Computed properties of NaZnSb (F-43m)

This crystal was modelled from NaPbSb (F-43m) by replacing Pb by Zn.

We optimised the atoms and lattice with plane-wave r2SCAN in VASP, keeping the symmetry. We then ran the hybrid HSE06 (VASP) on the result. For comparison we relaxed it with PBEsol (VASP) and the machine-learned potential MACE-MPA-0.

Computing times, on virtual CPUs of a shared AMD EPYC server
Method | k-points | One run
r2SCAN (VASP) | 7×7×7 | not given
r2SCAN (GPAW) | 7×7×7 | 47 s on 2 CPUs
PBEsol (VASP) | 7×7×7 | not given
r2SCAN+D3(BJ) (GPAW) | 7×7×7 | 53 s on 2 CPUs
HSE06 (VASP) | 4×4×4 | not given
CAM-B3LYP (VASP) | 4×4×4 | not given
MACE-MPA-0 | n/a | under 1 s on 1 CPU
One run is the wall time to compute the 3-atom cell from scratch, at fixed geometry with those k-points, plus any analysis of its bands, orbitals and charges, which differs between methods.

Spin-orbit coupling is left out of the properties listed below, though the crystal holds Sb.

The crystal is cubic (F-43m). Its primitive cell in POSCAR format:
NaZnSb
1.0
0 3.3323 3.3323
3.3323 0 3.3323
3.3323 3.3323 0
Na Sb Zn
1 1 1
Direct
0 0 0
0.75 0.75 0.75
0.5 0.5 0.5

Band gap (eV): r2SCAN gives 0.49, HSE06 gives 0.81, PBEsol gives 0.04
Formation energy (eV/atom): r2SCAN gives −0.291, PBEsol gives −0.148, MACE-MPA-0 gives −0.177
Volume per atom (Å³): r2SCAN gives 24.67, PBEsol gives 24.37, MACE-MPA-0 gives 25.52
Bulk modulus (GPa): PBEsol gives 38, MACE-MPA-0 gives 32
Harmonic-mean electron mass (m_e): r2SCAN gives 0.037
Harmonic-mean hole mass (m_e): r2SCAN gives 0.09
Shear modulus (GPa): PBEsol gives 15, MACE-MPA-0 gives 6
Debye temperature from elasticity (K): PBEsol gives 202, MACE-MPA-0 gives 133

In r2SCAN the gap is direct; the valence edge is mainly Sb p; the conduction edge is mainly Zn s and Sb s. CAM-B3LYP typically makes a semiconductor's gap 2.5 eV too wide. The hybrid CAM-B3LYP in the program VASP disagrees on the band gap, giving 3.02 eV.

A sample of this composition has been made, with a cell that fits P4/nmm (Gvozdetskyi et al., 2018).

At 0 K, PBEsol finds no imaginary vibration at the zone centre.